Relaxed structures: Ga2AsSb

The As and Sb atoms of Ga2AsSb were arranged in different patterns on the sites that they share. All patterns used one cell of 16 atoms with 8 of these sites, and the atoms and the lattice relaxed.

Ga2AsSb (P-4m2), Pm order with 67% unlike pairs, relaxed in PBE (VASP):
{"group": "P-4m2", "cell": {"a": 4.231, "c": 5.994}, "sites": [["As", "1c", 0.5, 0.5, 0.5], ["Ga", "2g", 0, 0.5, 0.7331], ["Sb", "1a", 0, 0, 0]]}

Ga2AsSb (Ima2), relaxed in PBE (VASP):
{"group": "Ima2", "cell": {"a": 8.469, "b": 8.473, "c": 11.976}, "sites": [["As", "4a", 0, 0, 0.4995], ["As", "4b", 0.25, 0.2492, 0.7503], ["Ga", "4b", 0.25, 0.0066, 0.6203], ["Ga", "4b", 0.25, 0.0104, 0.1301], ["Ga", "8c", 0.0084, 0.2405, 0.375], ["Sb", "4a", 0, 0, 0.9998], ["Sb", "4b", 0.25, 0.7489, 0.75]]}

Ga2AsSb (R3m), Pm order with 50% unlike pairs, relaxed in PBE (VASP):
{"group": "R3m", "cell": {"a": 4.235, "c": 20.763}, "sites": [["As", "3a", 0, 0, 0.9998], ["Ga", "3a", 0, 0, 0.3703], ["Ga", "3a", 0, 0, 0.88], ["Sb", "3a", 0, 0, 0.4999]]}
